Relaxed structures: Nb3CrFe8

In Nb3CrFe8, one Fe atom in 24 (site 1 of 4) was replaced by Co, Ru or Au. All runs used one cell of 36 atoms, in which the atoms and the lattice relaxed.

Nb3CrFe8 (Cm), spin-polarized, relaxed in PBEsol (doubtful):
{"group": "Cm", "cell": {"a": 8.123, "b": 4.69, "c": 8.115, "beta": 109.49}, "sites": [["Cr", "2a", 0.1304, 0.5, 0.891], ["Fe", "2a", 0.0658, 0.5, 0.1961], ["Fe", "2a", 0.0673, 0, 0.7019], ["Fe", "2a", 0.3162, 0, 0.9485], ["Fe", "2a", 0.3163, 0.5, 0.4489], ["Fe", "4b", 0.3151, 0.2506, 0.1961], ["Fe", "4b", 0.3173, 0.25, 0.7018], ["Nb", "2a", 0.0005, 0, 0.0017], ["Nb", "2a", 0.0078, 0.5, 0.5235], ["Nb", "2a", 0.1286, 0, 0.3858]]}

Co substituting for Fe (site 1 of 4) in Nb3CrFe8 (Cm), 1 in 24, spin-polarized, relaxed in PBEsol (doubtful):
36
Lattice="-2.3446 -1.3537 -7.6649 0 8.1211 0.0002 7.0333 -4.0606 0.0001" pbc="T T T"
Fe 0.001 -0.002 -7.275
Co 4.689 0 -7.259
Fe 2.343 4.062 -7.274
Cr 4.689 -2.731 -6.829
Cr 2.324 1.365 -6.829
Cr 0.02 5.426 -6.832
Fe 2.35 -2.707 -5.382
Fe -1.17 -0.682 -5.382
Fe 1.175 -0.672 -5.382
Fe 3.519 -0.676 -5.367
Fe -0.006 1.353 -5.381
Fe 4.689 1.351 -5.365
Fe -1.174 3.385 -5.365
Fe 1.169 3.388 -5.381
Fe 3.514 3.379 -5.381
Nb 4.689 -2.71 -4.008
Nb 2.342 1.355 -4.008
Nb 0.002 5.415 -4.014
Fe 2.345 -1.353 -3.441
Fe 0.002 2.703 -3.441
Fe 4.686 2.711 -3.441
Nb 0 0 -2.957
Nb 4.689 0 -2.951
Nb 2.344 4.06 -2.957
Fe 3.516 -2.025 -1.504
Fe 5.866 -2.032 -1.504
Fe 2.349 -0.004 -1.503
Fe 1.166 2.028 -1.501
Fe 3.517 2.036 -1.504
Fe 5.858 2.032 -1.516
Fe 0 4.057 -1.516
Fe 4.684 4.056 -1.501
Fe 1.176 6.093 -1.513
Nb 4.714 0.014 -0.013
Nb 2.32 4.074 -0.015
Nb -0.001 8.093 -0.014

Ru substituting for Fe (site 1 of 4) in Nb3CrFe8 (Cm), 1 in 24, spin-polarized, relaxed in PBEsol (doubtful):
36
Lattice="-2.3546 -1.3596 -7.7078 0.0035 8.1427 0.0016 7.054 -4.0683 0.0011" pbc="T T T"
Fe 0 -0.005 -7.313
Ru 4.702 0.001 -7.302
Fe 2.35 4.075 -7.311
Cr 4.703 -2.742 -6.852
Cr 2.327 1.373 -6.851
Cr 0.026 5.442 -6.855
Fe 2.345 -2.715 -5.411
Fe -1.18 -0.676 -5.413
Fe 1.171 -0.682 -5.411
Fe 3.511 -0.687 -5.354
Fe 0.003 1.353 -5.419
Fe 1.178 3.388 -5.412
Fe 3.528 3.398 -5.417
Fe 4.702 1.377 -5.349
Fe -1.16 3.381 -5.35
Nb 4.701 -2.709 -4.022
Nb 2.355 1.355 -4.022
Nb -0.004 5.425 -4.034
Fe 2.349 -1.358 -3.462
Fe 0.021 2.68 -3.462
Fe 4.685 2.751 -3.461
Nb -0.001 -0.005 -2.979
Nb 4.708 0.004 -2.957
Nb 2.349 4.074 -2.978
Fe 5.863 2.048 -1.567
Fe 0.002 4.051 -1.569
Fe 1.195 6.117 -1.56
Fe 3.525 -2.034 -1.516
Fe 5.881 -2.032 -1.514
Fe 2.351 -0.001 -1.516
Fe 1.174 2.036 -1.507
Fe 3.53 2.038 -1.514
Fe 4.705 4.071 -1.505
Nb 0 0.02 -0.021
Nb 4.685 -0.009 -0.013
Nb 2.372 4.063 -0.02

Au substituting for Fe (site 1 of 4) in Nb3CrFe8 (Cm), 1 in 24, spin-polarized, relaxed in PBEsol (doubtful):
36
Lattice="-2.3471 -1.3551 -7.8105 0.0027 8.1312 -0.001 7.0433 -4.0633 -0.0009" pbc="T T T"
Fe 0.007 0.013 -7.419
Au 4.693 0 -7.389
Fe 2.365 4.066 -7.42
Cr 4.714 -2.813 -6.972
Cr 2.268 1.424 -6.972
Cr 0.08 5.466 -6.996
Fe 2.354 -2.72 -5.491
Fe -1.168 -0.683 -5.471
Fe 1.169 -0.666 -5.491
Fe -0.007 1.346 -5.49
Fe 1.174 3.396 -5.472
Fe 3.512 3.387 -5.491
Fe 3.494 -0.693 -5.383
Fe 4.691 1.374 -5.343
Fe -1.161 3.374 -5.342
Nb 4.687 -2.717 -4.104
Nb 2.337 1.353 -4.104
Nb 0.028 5.436 -4.139
Fe 2.357 -1.349 -3.493
Fe 0.024 2.679 -3.482
Fe 4.682 2.747 -3.483
Nb -0.005 0.014 -3.006
Nb 4.705 0.006 -2.967
Nb 2.359 4.056 -3.007
Fe 1.182 6.102 -1.655
Fe 5.853 2.048 -1.649
Fe 0.004 4.044 -1.647
Fe 3.516 -2.03 -1.541
Fe 5.873 -2.039 -1.522
Fe 2.347 -0.005 -1.541
Fe 1.179 2.029 -1.512
Fe 3.517 2.041 -1.522
Fe 4.697 4.073 -1.513
Nb 0.017 0.012 -0.027
Nb 4.667 -0.016 -0.031
Nb 2.369 4.075 -0.028
